Crystal record: MgYPd (P63/mmc)

This crystal was built from MgYPd (P-62m) by relaxing it anew from a structure of space group P63/mmc.

VASP relaxed the cell in r2SCAN, with PBE PAW potentials (Mg, Y_sv, Pd), a 450 eV cutoff, Gaussian smearing of 0.1 eV. That geometry also served for the hybrid HSE06 (VASP). A copy was also relaxed with PBEsol (Quantum ESPRESSO) and the machine-learned potential PET-OMat-S.

Computing times, on virtual CPUs of a shared AMD EPYC server
Method | k-points | One run
r2SCAN (VASP) | 8×8×6 | not given
r2SCAN (GPAW) | 8×8×6 | 6.9 min on 2 CPUs
PBEsol (Quantum ESPRESSO) | 8×8×6 | not given
MS1 (VASP) | 8×8×6 | not given
SCAN (VASP) | 8×8×6 | not given
HSE06 (VASP) | 8×8×6 | not given
PET-OMat-S | n/a | under 1 s on 1 CPU
One run is the wall time to compute the 6-atom cell from scratch, at fixed geometry with those k-points, plus any analysis of its bands, orbitals and charges, which differs between methods. HSE06 (VASP) takes its exact exchange from every second k-point along each axis.

A machine-learned potential finds that this structure, once disturbed, distorts and gains at least 56 meV per atom. HSE06 tends to make a metal's bands too wide and its moments too large, so a GGA is often nearer to measurement. The density of states is a broadened average over interpolated bands, and can be 20% or more from the value at the Fermi level itself.

Method | Formation energy (eV/atom) | Volume per atom (Å³) | Density of states at E_F (states/eV per atom)
r2SCAN | −0.626 | 21.60 | 0.67
HSE06 | n/a | n/a | 0.53
PBEsol | −0.593 | 20.94 | 0.75
PET-OMat-S | −0.606 | 21.86 | n/a

It has no band gap in r2SCAN. It has none in HSE06 either.

At 0 K, PET-OMat-S finds it unstable against strain. In r2SCAN another structure, of space group P-62m, lies 85 meV/atom lower.

The crystal is hexagonal (P63/mmc). Its primitive cell in POSCAR format:
MgYPd
1.0
5.0786 0 0
-2.5393 4.3982 0
0 0 5.8011
Mg Y Pd
2 2 2
Direct
0 0 0
0 0 0.5
0.3333 0.6667 0.25
0.6667 0.3333 0.75
0.3333 0.6667 0.75
0.6667 0.3333 0.25